Cubic Ba2SrSc from first principles

Ba2SrSc was modelled from Ba2SrCa (F-43m) by replacing Ca by Sc.

How was it computed?
The geometry is from r2SCAN (our DFT code, 500 eV cutoff) under symmetry constraints. Values from the hybrid HSE06 (our DFT code) follow a separate relaxation.

Computing times, on virtual CPUs of a shared AMD EPYC server
Method | k-points | One run
r2SCAN (our DFT code) | 7×7×7 | 32 s on 1 CPU
rMS-RPBEl (VASP) | 7×7×7 | not given
LAK (VASP) | 7×7×7 | not given
HSE06 (our DFT code) | 6×6×6 | 48 s on 4 CPUs
HISS+SOC (our DFT code) | 6×6×6 | 2 min on 12 CPUs
One run is the wall time to compute the 4-atom cell from scratch, at fixed geometry with those k-points, plus any analysis of its bands, orbitals and charges, which differs between methods.

The plasma energy is the unscreened one, from the bands' slopes on the Fermi surface, which was sampled on a fine grid of its own, and not on the k-mesh. It is not the plasmon's energy, which is shifted by transitions between bands. Among metals that have been measured, Drude fits to optical data mostly come within 10% of such values for simple and noble metals. They are up to about 40% lower for transition metals and their compounds, and lower still for strongly correlated ones. The resistivity is only the part that phonons cause in a perfect, ordered crystal, by the Boltzmann equation with harmonic phonons and no thermal expansion. In tests, half of 74 compounds measured 1.1 to 2 times r2SCAN's value, or 1.2 to 2.1 times PBEsol's, in part from their defects. A quarter measured more, carbides often several times as much, and a few about a third less than was computed. HSE06 tends to make a metal's bands too wide and its moments too large, so a GGA is often nearer to measurement.

What does the calculation predict?
Method | Formation energy (eV/atom) | Volume per atom (Å³) | Resistivity from phonons at 300 K (mean over directions), in μΩ cm | Drude plasma energy (mean over directions), in eV
r2SCAN | 0.290 | 47.33 | 67.0 | 2.48
HSE06 | 0.326 | 48.27 | n/a | n/a

It has no band gap in r2SCAN, and the states at the Fermi level are mainly Sc d and Ba d. It has none in HSE06 or HISS+SOC either. PBEsol in our DFT code disagrees on the volume per atom, giving 43.35 Å³.

What is known of its stability?
At 0 K, r2SCAN finds no imaginary vibration in a supercell of 32 atoms. In r2SCAN it is unstable against its elements.

Where are the atoms?
The crystal is cubic (F-43m). Its primitive cell in extended XYZ format, in Å:
4
Lattice="0 4.5575 4.5575 4.5575 0 4.5575 4.5575 4.5575 0" pbc="T T T"
Sc 2.279 2.279 2.279
Sr 4.557 4.557 4.557
Ba 0 0 0
Ba 6.836 6.836 6.836